Trigonal VPtS4 from first principles

This crystal was derived from SnPtS4 (P-3m1; itself made from PtS2 by substitution) by replacing Sn by V.

Method
The geometry is from rev-vdW-DF2 (VASP, 500 eV cutoff) under symmetry constraints.

Computing times, on virtual CPUs of a shared Intel Xeon server
Method | k-points | One run
rev-vdW-DF2 (VASP) | 12×12×4 | 4 min on 2 CPUs
One run is the wall time to compute the 6-atom cell from scratch, at fixed geometry with those k-points, plus any analysis of its bands, orbitals and charges, which differs between methods.

The formation energy's elemental references include the S8 molecule. The density of states is a broadened average over interpolated bands, and can be 20% or more from the value at the Fermi level itself. Bulk VPtS4 was computed with parallel spins. At its relaxed geometry under rev-vdW-DF2, the lower of two antiparallel starts ends within 15 meV per magnetic atom, so the true order is left open.

Structure
The crystal is trigonal (P-3m1). Its primitive cell in fractional coordinates:
a, b, c = 3.441, 3.441, 10.573 Å; α, β, γ = 90°, 90°, 120°
S 0.3333 0.6667 0.3766
S 0.6667 0.3333 0.1277
S 0.3333 0.6667 0.8723
S 0.6667 0.3333 0.6234
V 0 0 0
Pt 0 0 0.5

Properties
Property | rev-vdW-DF2
Formation energy (eV/atom) | −0.698
Spin moment per atom (μB) | 0.18
Volume per atom (Å³) | 18.07
Density of states at E_F (states/eV per atom) | 0.35

It has no band gap in rev-vdW-DF2, and the states at the Fermi level are mainly V d and S p.